Relaxed structures: Bi2Pd

Films of Bi2Pd with (010) faces were cut to different thicknesses. Each has the bulk's composition, and bare surfaces. The in-plane lattice was held at the bulk's, and all atoms relaxed.

Bi2Pd (C2/m), relaxed in PBEsol (VASP):
{"group": "C2/m", "cell": {"a": 12.705, "b": 4.255, "c": 5.644, "beta": 102.65}, "sites": [["Bi", "4i", 0.0728, 0.5, 0.7928], ["Bi", "4i", 0.1569, 0, 0.3159], ["Pd", "4i", 0.2237, 0, 0.8323]]}

The (010) surface of Bi2Pd (C2/m), 6.4 Å film, relaxed in PBEsol (VASP):
18
Lattice="5.6442 -0.0009 0 -2.7791 12.3968 0 0 0 17.2578" pbc="T T F"
Bi 4.397 0.974 5.973
Bi -1.532 11.422 5.973
Pd 0.224 3.132 7.048
Pd 2.641 9.264 7.048
Bi 2.923 3.9 7.067
Bi -0.058 8.496 7.067
Bi 1.353 1.12 8.629
Pd 4.064 1.759 8.629
Bi 0.086 5.402 8.629
Bi 2.78 6.994 8.629
Pd -1.199 10.637 8.629
Bi 1.512 11.276 8.629
Pd 0.224 3.132 10.21
Bi 2.923 3.9 10.191
Bi -0.058 8.496 10.191
Pd 2.641 9.264 10.21
Bi 4.397 0.974 11.285
Bi -1.532 11.422 11.285

The (010) surface of Bi2Pd (C2/m), 8.5 Å film, relaxed in PBEsol (VASP):
24
Lattice="5.6442 -0.0009 0 -2.7791 12.3968 0 0 0 19.3868" pbc="T T F"
Bi 2.971 3.745 6.424
Bi -0.106 8.651 6.424
Bi 4.233 0.847 6.547
Bi -1.368 11.549 6.547
Pd 0.33 3.094 6.711
Pd 2.535 9.302 6.711
Bi -0.043 5.226 8.39
Bi 2.908 7.17 8.39
Pd 4.073 2.662 8.726
Pd -1.208 9.733 8.726
Bi 1.404 1.737 8.826
Bi 1.461 10.659 8.826
Bi 2.85 4.461 10.561
Bi 0.015 7.935 10.561
Pd 0.182 3.535 10.66
Pd 2.683 8.861 10.66
Bi 4.298 0.971 10.997
Bi -1.433 11.425 10.997
Pd 3.925 3.103 12.676
Pd -1.059 9.292 12.676
Bi 0.022 5.35 12.84
Bi 2.844 7.046 12.84
Bi 1.284 2.453 12.963
Bi 1.581 9.943 12.963
